Relaxed structures: YSc2N3

One point defect at a time was put into YSc2N3: N vacancy (next to 6 Sc); Sc vacancy; N interstitial. The perfect cell has 24 atoms. Its lattice was held, and the atoms relaxed.

A neutral N vacancy (next to 6 Sc) in YSc2N3 (P-3m1), 24-atom cell, relaxed in PBEsol (Quantum ESPRESSO):
{"group": "P-3m1", "cell": {"a": 6.506, "c": 7.967}, "sites": [["N", "2d", "1/3", "2/3", 0.8168], ["N", "3f", 0, 0.5, 0.5], ["N", "6i", 0.1658, 0.3316, 0.1828], ["Sc", "2d", "1/3", "2/3", 0.3411], ["Sc", "6i", 0.1719, 0.3439, 0.6648], ["Y", "1a", 0, 0, 0], ["Y", "3e", 0, 0.5, 0]]}

A neutral Sc vacancy in YSc2N3 (P-3m1), 24-atom cell, relaxed in PBEsol (Quantum ESPRESSO):
{"group": "P3m1", "cell": {"a": 6.506, "c": 7.967}, "sites": [["N", "1a", 0, 0, 0.1815], ["N", "1b", "1/3", "2/3", 0.5022], ["N", "1c", "2/3", "1/3", 0.8171], ["N", "3d", 0.1785, 0.3569, 0.8293], ["N", "3d", 0.3525, 0.1762, 0.489], ["N", "3d", 0.5012, 0.0023, 0.1803], ["Sc", "1c", "2/3", "1/3", 0.3351], ["Sc", "3d", 0.0014, 0.5007, 0.6593], ["Sc", "3d", 0.1618, 0.3237, 0.3486], ["Y", "1b", "1/3", "2/3", 0.0113], ["Y", "3d", 0.329, 0.1645, 0.9913]]}

A neutral N interstitial in YSc2N3 (P-3m1), 24-atom cell, relaxed in PBEsol (Quantum ESPRESSO):
25
Lattice="6.5058 0 0 -3.2529 5.6342 0 0 0 7.9675" pbc="T T T"
Y 3.222 0.006 0.041
Y 1.616 2.788 0.041
Y 3.199 5.603 0.041
N 3.632 2.097 1.159
N -0.063 1.827 1.495
N -1.702 4.666 1.495
N 1.553 4.653 1.492
N 2.767 1.597 1.911
Sc 4.794 0.885 2.773
Sc -0.09 3.704 2.759
Sc 3.164 3.709 2.773
Sc 1.338 0.773 2.862
N 4.783 2.761 4.007
N 1.499 2.778 4.09
N -0.098 5.543 4.09
N 3.106 5.549 4.064
Sc -0.053 1.844 5.296
Sc 3.183 1.838 5.287
Sc -1.683 4.666 5.296
Sc 1.556 4.655 5.299
N 4.85 0.927 6.546
N 3.228 3.736 6.546
N 1.577 0.911 6.597
N 0.046 3.783 6.552
Y -1.511 2.884 7.841
